Orthorhombic AuAg9InBi from first principles

This crystal was built from AuAg9In2 (Cmmm; itself made from Ag3In by substitution) by replacing 50% of the In by Bi in an ordered pattern.

How was it computed?
We optimised the atoms and lattice with plane-wave r2SCAN in VASP, keeping the symmetry. For comparison we relaxed it with PBEsol (VASP) and the machine-learned potential PET-MAD-S 1.6.

Computing times, on virtual CPUs of a shared server
Method | k-points | One run
r2SCAN (VASP) | 5×5×7 | not given
r2SCAN (GPAW) | 5×5×7 | 27 min on 8 CPUs
PBEsol (VASP) | 5×5×7 | not given
rSCAN (VASP) | 5×5×7 | not given
PET-MAD-S 1.6 | n/a | under 1 s on 1 CPU
One run is the wall time to compute the 12-atom cell from scratch, at fixed geometry with those k-points, plus any analysis of its bands, orbitals and charges, which differs between methods.

The density of states is a broadened average over interpolated bands, and can be 20% or more from the value at the Fermi level itself. The k-mesh alone can make changes of about 3% in the density of states, so its trend here is hardly resolved.

Where are the atoms?
The crystal is orthorhombic (Amm2). Its primitive cell in fractional coordinates:
a, b, c = 9.57, 9.57, 4.11 Å; α, β, γ = 90°, 90°, 143.28°
Ag 0.8162 0.6619 0.5
Ag 0.9956 0.0044 0
Ag 0.3381 0.1838 0.5
Ag 0.1733 0.3372 0.5
Ag 0.3384 0.6616 0
Ag 0.6628 0.8267 0.5
Ag 0.512 0.0017 0.5
Ag 0.6654 0.3346 0
Ag 0.9983 0.488 0.5
Bi 0.164 0.836 0
In 0.8363 0.1637 0
Au 0.4994 0.5006 0

What does the calculation predict?
Formation energy (eV/atom): r2SCAN gives 0.006, PBEsol gives −0.007, PET-MAD-S 1.6 gives 0.016
Volume per atom (Å³): r2SCAN gives 18.76, PBEsol gives 18.03, PET-MAD-S 1.6 gives 18.79
Bulk modulus (GPa): PET-MAD-S 1.6 gives 81
Density of states within 0.4 eV of E_F (states/eV per atom): r2SCAN gives 0.27, PBEsol gives 0.28

It has no band gap in r2SCAN.

What is known of its stability?
At 0 K, PET-MAD-S 1.6 finds no imaginary vibration in a supercell of 48 atoms.